Relaxed structures from a DFT study of β-Ga2O3 (C2/m) with H on 2.78% of the O sites (1.6×10²¹ cm⁻³); periodic array of neutral dopants, site beside 3 Ga (1 of them tetrahedral), at the undoped r2SCAN lattice

They can include metastable forms, forms that only their symmetry keeps from distorting, and reference structures, such as a clean host or a free molecule. Many lattices were held, and may come from another functional.

A doped cell (24 Ga, 1 H and 35 O atoms), relaxed in r2SCAN on the undoped crystal's lattice:
60
Lattice="4.7396 4.5596 5.6432 -4.7396 4.5596 -5.6432 -7.5168 4.5596 5.6385" pbc="T T T"
Ga -4.034 4.553 -3.979
O -3.537 4.553 -2.212
Ga -6.754 7.599 -1.676
O -5.807 6.061 -1.378
Ga -3.914 6.074 -1.047
Ga -9.85 7.599 -1.012
O -2.027 3.04 -0.338
O -2.039 6.084 -0.344
O -8.07 7.599 -0.339
O -4.094 7.599 0.35
O -10.221 9.08 0.327
O -4.084 4.553 0.351
Ga -2.201 1.526 1.057
Ga -2.201 4.554 1.057
Ga -8.312 6.072 1.063
Ga -2.224 7.599 1.063
Ga -8.312 9.127 1.063
O -0.286 7.599 1.275
O -0.293 1.516 1.386
O -0.293 4.563 1.386
O -6.417 6.071 1.385
O -6.417 9.127 1.385
Ga -5.424 4.548 1.643
Ga 0.706 3.04 1.673
Ga 0.706 6.086 1.664
Ga -5.422 7.599 1.66
O -2.575 3.04 2.222
O -2.577 6.076 2.209
O -8.682 7.599 2.2
O -2.577 9.123 2.209
O -8.718 10.653 2.189
O 1.197 3.04 3.443
O -5.031 4.521 3.445
O 1.203 6.086 3.431
O -4.97 7.599 3.44
O -5.031 10.678 3.445
Ga -2.09 6.082 3.979
Ga -8.222 7.599 3.982
Ga -2.09 9.116 3.979
Ga -8.28 10.641 3.958
H -7.502 12.159 4.182
O -1.067 4.578 4.265
O -7.242 6.048 4.26
O -1.083 7.599 4.258
O -7.242 9.15 4.26
Ga 0.826 4.565 4.596
Ga -5.333 6.075 4.59
Ga 0.832 7.599 4.595
Ga -5.333 9.123 4.59
O 2.7 4.555 5.3
O -3.436 6.066 5.281
O -3.436 9.133 5.281
O 0.656 6.086 5.994
O -5.499 7.599 5.978
O -5.482 10.678 5.97
Ga -3.611 7.599 6.646
O -1.718 7.599 7.044
Ga -0.685 6.091 7.286
O -3.978 9.105 7.832
Ga -3.541 9.117 9.601

A doped cell (24 Ga, 1 H and 35 O atoms), relaxed in r2SCAN on the undoped crystal's lattice:
60
Lattice="4.7396 4.5596 5.6432 -4.7396 4.5596 -5.6432 -7.5168 4.5596 5.6385" pbc="T T T"
Ga -4.043 4.559 -3.989
O -3.548 4.568 -2.224
Ga -6.837 7.599 -1.671
O -5.853 6.069 -1.353
Ga -3.929 6.075 -1.05
O -2.017 3.04 -0.358
O -2.033 6.084 -0.348
O -8.166 7.599 -0.34
O -4.07 4.558 0.319
O -10.222 9.138 0.326
O -4.106 7.599 0.36
Ga -2.199 1.52 1.044
Ga -2.199 4.559 1.044
Ga -2.217 7.599 1.048
Ga -8.346 6.081 1.059
Ga -8.346 9.118 1.059
O -0.298 1.523 1.388
O -0.298 4.556 1.388
O -6.435 6.065 1.405
O -0.3 7.599 1.362
O -6.435 9.134 1.405
Ga -5.38 4.568 1.622
Ga 0.703 3.04 1.686
Ga 0.697 6.08 1.654
Ga -5.44 7.599 1.663
O -2.561 3.04 2.195
O -2.59 6.08 2.207
O -8.701 7.599 2.214
O -2.59 9.119 2.207
O -8.703 10.663 2.194
O -4.883 4.513 3.391
O 1.192 6.071 3.419
O -4.883 10.685 3.391
O 1.161 3.04 3.457
O -5.016 7.599 3.493
Ga -2.102 6.09 3.978
Ga -8.199 7.599 3.984
Ga -2.102 9.108 3.978
Ga -8.228 10.644 3.982
O -7.2 12.159 4.23
O -1.113 4.57 4.291
O -7.195 6.07 4.282
O -1.086 7.599 4.267
O -7.195 9.128 4.282
Ga -5.289 5.978 4.482
Ga -5.289 9.22 4.482
Ga 0.811 4.564 4.593
Ga 0.842 7.599 4.562
Ga -5.302 12.159 4.591
O 2.706 4.555 5.295
O -3.486 6.147 5.298
O -3.486 9.052 5.298
O 0.67 6.081 5.962
O -5.482 10.62 5.969
H -5.623 7.599 6.232
Ga -3.476 7.599 6.724
O -1.626 7.599 7.006
Ga -0.64 6.071 7.265
O -3.963 9.096 7.837
Ga -3.489 9.114 9.625

A doped cell (24 Ga, 1 H and 35 O atoms), relaxed in r2SCAN on the undoped crystal's lattice:
60
Lattice="4.7396 4.5596 5.6432 -4.7396 4.5596 -5.6432 -7.5168 4.5596 5.6385" pbc="T T T"
Ga -4.027 4.566 -3.971
O -3.563 4.579 -2.187
Ga -6.851 7.598 -1.647
O -5.808 6.086 -1.429
Ga -3.977 5.967 -0.913
O -2.07 6.111 -0.393
O -2.04 3.039 -0.341
O -8.159 7.598 -0.333
O -4.121 7.599 0.255
O -4.101 4.53 0.391
O -10.219 9.123 0.358
Ga -2.181 7.6 1.021
Ga -2.192 1.536 1.07
Ga -2.193 4.541 1.071
Ga -8.339 6.075 1.054
Ga -8.339 9.119 1.055
O -0.288 1.528 1.373
O -0.29 4.556 1.369
O -6.42 6.075 1.358
O -0.287 7.602 1.385
O -6.421 9.123 1.359
Ga 0.724 3.043 1.662
Ga -5.447 4.551 1.702
Ga 0.71 6.078 1.67
Ga -5.429 7.599 1.661
O -2.57 3.038 2.221
O -2.572 6.086 2.176
O -8.705 7.598 2.212
O -2.573 9.112 2.177
O -8.722 10.65 2.204
H 1.196 3.052 3.207
O -4.93 7.599 3.427
O -4.934 4.555 3.456
O 1.177 6.061 3.454
O -4.932 10.644 3.455
Ga -2.103 6.083 3.96
Ga -8.218 7.599 3.982
Ga -2.101 9.114 3.96
Ga -8.209 10.635 3.968
O -1.069 4.552 4.215
O -7.214 6.079 4.26
O -1.088 7.598 4.256
O -7.214 9.119 4.258
O -7.217 12.158 4.271
Ga -5.304 6.081 4.595
Ga 0.819 7.599 4.59
Ga -5.304 9.119 4.594
Ga -5.312 12.159 4.618
Ga 0.763 4.67 4.725
O 2.671 4.531 5.25
O -3.414 6.075 5.289
O -3.413 9.122 5.289
O 0.639 6.108 6.031
O -5.48 7.6 5.978
O -5.48 10.635 6
Ga -3.592 7.598 6.675
O -1.698 7.598 7.032
Ga -0.705 6.086 7.345
O -3.978 9.106 7.848
Ga -3.468 9.121 9.612
